Relaxed structures: In9SnBi2

One point defect at a time was put into In9SnBi2: In vacancy (site 2 of 4); In-on-Bi antisite; Sn-on-Bi antisite. The perfect cell has 24 atoms. Its lattice was held, and the atoms relaxed.

In9SnBi2 (P4/mmm), relaxed in r2SCAN:
{"group": "P4/mmm", "cell": {"a": 4.749, "c": 14.811}, "sites": [["Bi", "2h", 0.5, 0.5, 0.3298], ["In", "1a", 0, 0, 0], ["In", "2e", 0, 0.5, 0.5], ["In", "2g", 0, 0, 0.3316], ["In", "4i", 0, 0.5, 0.1625], ["Sn", "1c", 0.5, 0.5, 0]]}

A neutral In vacancy (site 2 of 4) in In9SnBi2 (P4/mmm), 24-atom cell, relaxed in r2SCAN:
{"group": "Fmmm", "cell": {"a": 9.497, "b": 9.497, "c": 29.621}, "sites": [["Bi", "16m", 0, 0.2453, 0.0821], ["In", "4b", 0, 0, 0.5], ["In", "8d", 0.25, 0, 0.25], ["In", "8e", 0.25, 0.25, 0], ["In", "8i", 0, 0, 0.1688], ["In", "8i", 0, 0, 0.3352], ["In", "16j", 0.25, 0.25, 0.1675], ["In", "16n", 0.2425, 0, 0.078], ["Sn", "8c", 0, 0.25, 0.25]]}

A neutral In vacancy (site 2 of 4) in In9SnBi2 (P4/mmm), 24-atom cell, relaxed in PBEsol:
{"group": "Fmmm", "cell": {"a": 9.438, "b": 9.438, "c": 29.006}, "sites": [["Bi", "16m", 0, 0.2444, 0.0815], ["In", "4b", 0, 0, 0.5], ["In", "8d", 0.25, 0, 0.25], ["In", "8e", 0.25, 0.25, 0], ["In", "8i", 0, 0, 0.1681], ["In", "8i", 0, 0, 0.3346], ["In", "16j", 0.25, 0.25, 0.1671], ["In", "16n", 0.2463, 0, 0.0805], ["Sn", "8c", 0, 0.25, 0.25]]}

A neutral In-on-Bi antisite in In9SnBi2 (P4/mmm), 24-atom cell, relaxed in r2SCAN (doubtful: the cells may differ in a second way, such as a distortion that only some of them made, so their differences needn't come from the stated change):
{"group": "I4mm", "cell": {"a": 6.715, "c": 29.621}, "sites": [["Bi", "2a", 0, 0, 0.3166], ["Bi", "2a", 0, 0, 0.6513], ["Bi", "2a", 0, 0, 0.8467], ["In", "2a", 0, 0, 0.1765], ["In", "4b", 0, 0.5, 0.001], ["In", "4b", 0, 0.5, 0.1679], ["In", "4b", 0, 0.5, 0.3356], ["In", "8c", 0.2314, 0.2314, 0.082], ["In", "8c", 0.2327, 0.2327, 0.4191], ["In", "8c", 0.2334, 0.2334, 0.7487], ["Sn", "2a", 0, 0, 0.5141], ["Sn", "2a", 0, 0, 0.9865]]}

A neutral In-on-Bi antisite in In9SnBi2 (P4/mmm), 24-atom cell, relaxed in PBEsol:
{"group": "I4mm", "cell": {"a": 6.674, "c": 29.006}, "sites": [["Bi", "2a", 0, 0, 0.3287], ["Bi", "2a", 0, 0, 0.6601], ["Bi", "2a", 0, 0, 0.839], ["In", "2a", 0, 0, 0.1705], ["In", "4b", 0, 0.5, 0.1669], ["In", "4b", 0, 0.5, 0.3341], ["In", "4b", 0, 0.5, 0.4997], ["In", "8c", 0.2398, 0.2398, 0.0822], ["In", "8c", 0.2422, 0.2422, 0.418], ["In", "8c", 0.2453, 0.2453, 0.7496], ["Sn", "2a", 0, 0, 0.507], ["Sn", "2a", 0, 0, 0.9942]]}

A neutral Sn-on-Bi antisite in In9SnBi2 (P4/mmm), 24-atom cell, relaxed in r2SCAN (doubtful: the cells may differ in a second way, such as a distortion that only some of them made, so their differences needn't come from the stated change):
{"group": "I4mm", "cell": {"a": 6.715, "c": 29.621}, "sites": [["Bi", "2a", 0, 0, 0.3172], ["Bi", "2a", 0, 0, 0.6497], ["Bi", "2a", 0, 0, 0.8471], ["In", "4b", 0, 0.5, 0.0014], ["In", "4b", 0, 0.5, 0.1677], ["In", "4b", 0, 0.5, 0.336], ["In", "8c", 0.2313, 0.2313, 0.0818], ["In", "8c", 0.2326, 0.2326, 0.4192], ["In", "8c", 0.2329, 0.2329, 0.7488], ["Sn", "2a", 0, 0, 0.1779], ["Sn", "2a", 0, 0, 0.5119], ["Sn", "2a", 0, 0, 0.9867]]}

A neutral Sn-on-Bi antisite in In9SnBi2 (P4/mmm), 24-atom cell, relaxed in PBEsol:
{"group": "I4mm", "cell": {"a": 6.674, "c": 29.006}, "sites": [["Bi", "2a", 0, 0, 0.3279], ["Bi", "2a", 0, 0, 0.6584], ["Bi", "2a", 0, 0, 0.8382], ["In", "4b", 0, 0.5, 0.0004], ["In", "4b", 0, 0.5, 0.1673], ["In", "4b", 0, 0.5, 0.3349], ["In", "8c", 0.2398, 0.2398, 0.0821], ["In", "8c", 0.2424, 0.2424, 0.4182], ["In", "8c", 0.2442, 0.2442, 0.7495], ["Sn", "2a", 0, 0, 0.1705], ["Sn", "2a", 0, 0, 0.5056], ["Sn", "2a", 0, 0, 0.9945]]}
